Relaxed structures: In3B3P5As

A uniaxial stress strained In3B3P5As along [0001]. Positive strain is tensile. The atoms and the rest of the lattice relaxed, so that the only stress is the imposed one.

In3B3P5As (P3m1), -2% uniaxial strain along [0001], relaxed in PBE (VASP):
{"group": "P3m1", "cell": {"a": 3.714, "c": 18.756}, "sites": [["As", "1b", "1/3", "2/3", 0.4522], ["B", "1b", "1/3", "2/3", 0.0113], ["B", "1b", "1/3", "2/3", 0.3407], ["B", "1c", "2/3", "1/3", 0.4871], ["In", "1b", "1/3", "2/3", 0.6532], ["In", "1c", "2/3", "1/3", 0.1775], ["In", "1c", "2/3", "1/3", 0.8465], ["P", "1b", "1/3", "2/3", 0.1149], ["P", "1b", "1/3", "2/3", 0.7843], ["P", "1c", "2/3", "1/3", 0.3111], ["P", "1c", "2/3", "1/3", 0.5908], ["P", "1c", "2/3", "1/3", 0.9802]]}

In3B3P5As (P3m1), -1% uniaxial strain along [0001], relaxed in PBE (VASP):
{"group": "P3m1", "cell": {"a": 3.705, "c": 18.948}, "sites": [["As", "1b", "1/3", "2/3", 0.4521], ["B", "1b", "1/3", "2/3", 0.0116], ["B", "1b", "1/3", "2/3", 0.3411], ["B", "1c", "2/3", "1/3", 0.4872], ["In", "1b", "1/3", "2/3", 0.6532], ["In", "1c", "2/3", "1/3", 0.1778], ["In", "1c", "2/3", "1/3", 0.8468], ["P", "1b", "1/3", "2/3", 0.1146], ["P", "1b", "1/3", "2/3", 0.7839], ["P", "1c", "2/3", "1/3", 0.3111], ["P", "1c", "2/3", "1/3", 0.5903], ["P", "1c", "2/3", "1/3", 0.9802]]}

In3B3P5As (P3m1), +1% uniaxial strain along [0001], relaxed in PBE (VASP):
{"group": "P3m1", "cell": {"a": 3.686, "c": 19.331}, "sites": [["As", "1b", "1/3", "2/3", 0.4519], ["B", "1b", "1/3", "2/3", 0.0122], ["B", "1b", "1/3", "2/3", 0.3418], ["B", "1c", "2/3", "1/3", 0.4874], ["In", "1b", "1/3", "2/3", 0.6533], ["In", "1c", "2/3", "1/3", 0.1782], ["In", "1c", "2/3", "1/3", 0.8474], ["P", "1b", "1/3", "2/3", 0.114], ["P", "1b", "1/3", "2/3", 0.7832], ["P", "1c", "2/3", "1/3", 0.3111], ["P", "1c", "2/3", "1/3", 0.5892], ["P", "1c", "2/3", "1/3", 0.9803]]}

In3B3P5As (P3m1), +2% uniaxial strain along [0001], relaxed in PBE (VASP):
{"group": "P3m1", "cell": {"a": 3.677, "c": 19.522}, "sites": [["As", "1b", "1/3", "2/3", 0.4518], ["B", "1b", "1/3", "2/3", 0.0125], ["B", "1b", "1/3", "2/3", 0.3421], ["B", "1c", "2/3", "1/3", 0.4874], ["In", "1b", "1/3", "2/3", 0.6532], ["In", "1c", "2/3", "1/3", 0.1783], ["In", "1c", "2/3", "1/3", 0.8477], ["P", "1b", "1/3", "2/3", 0.1137], ["P", "1b", "1/3", "2/3", 0.7829], ["P", "1c", "2/3", "1/3", 0.3112], ["P", "1c", "2/3", "1/3", 0.5887], ["P", "1c", "2/3", "1/3", 0.9805]]}

In3B3P5As (P3m1), +2% uniaxial strain along [0001], other dimensions held, relaxed in PBE (VASP):
{"group": "P3m1", "cell": {"a": 3.695, "c": 19.522}, "sites": [["As", "1b", "1/3", "2/3", 0.4519], ["B", "1b", "1/3", "2/3", 0.0125], ["B", "1b", "1/3", "2/3", 0.3422], ["B", "1c", "2/3", "1/3", 0.4877], ["In", "1b", "1/3", "2/3", 0.6531], ["In", "1c", "2/3", "1/3", 0.178], ["In", "1c", "2/3", "1/3", 0.8473], ["P", "1b", "1/3", "2/3", 0.1139], ["P", "1b", "1/3", "2/3", 0.783], ["P", "1c", "2/3", "1/3", 0.3111], ["P", "1c", "2/3", "1/3", 0.589], ["P", "1c", "2/3", "1/3", 0.9803]]}
